Tetragonal Ba2CaSbBr2Cl from first principles

Ba2CaSbBr2Cl was derived from Sr2CaSbBr3 (P4/mmm) by replacing 33.3% of the Br by Cl in an ordered pattern, then replacing Sr by Ba.

We optimised the atoms and lattice with plane-wave r2SCAN in our DFT code, keeping the symmetry. For comparison we relaxed it with the hybrid HSE06 (our DFT code) and PBEsol (our DFT code).

Computing times, on virtual CPUs of a shared AMD EPYC server
Method | k-points | One run
r2SCAN (our DFT code) | 6×6×6 | 64 s on 1 CPU
PBEsol (our DFT code) | 6×6×6 | 39 s on 1 CPU
r2SCAN+SOC (our DFT code) | 6×6×6 | 76 s on 2 CPUs
MS1 (VASP) | 6×6×6 | not given
HSE06 (our DFT code) | 6×6×6 | 45 s on 8 CPUs
HISS (our DFT code) | 6×6×6 | 48 s on 8 CPUs
One run is the wall time to compute the 7-atom cell from scratch, at fixed geometry with those k-points, plus any analysis of its bands, orbitals and charges, which differs between methods.

A machine-learned potential finds that this structure, once disturbed, distorts and gains at least 5 meV per atom. Spin-orbit coupling is left out of the properties listed below, though the crystal holds Sb. The formation energy's elemental references include the Br2 molecule.

{"space_group": "P4/mmm (No. 123)", "abc_angstrom": [6.635, 6.635, 6.408], "angles": [90, 90, 90], "sites": [["Ca", "1a", 0, 0, 0], ["Cl", "1d", 0.5, 0.5, 0.5], ["Br", "2f", 0, 0.5, 0], ["Ba", "2e", 0, 0.5, 0.5], ["Sb", "1b", 0, 0, 0.5]]}

Property | Method and value
Band gap (eV) | r2SCAN gives 1.28, HSE06 gives 1.70, PBEsol gives 0.82
Formation energy (eV/atom) | r2SCAN gives −2.107, HSE06 gives −1.990, PBEsol gives −1.853
Volume per atom (Å³) | r2SCAN gives 40.30, HSE06 gives 40.43, PBEsol gives 38.59
Bulk modulus (GPa) | HSE06 gives 26, PBEsol gives 27

In r2SCAN the gap is direct; the valence edge is mainly Sb p; the conduction edge is mainly Ba d and Ca d.

At 0 K, r2SCAN finds it unstable, with imaginary vibration at the zone centre (down to 60i cm⁻¹).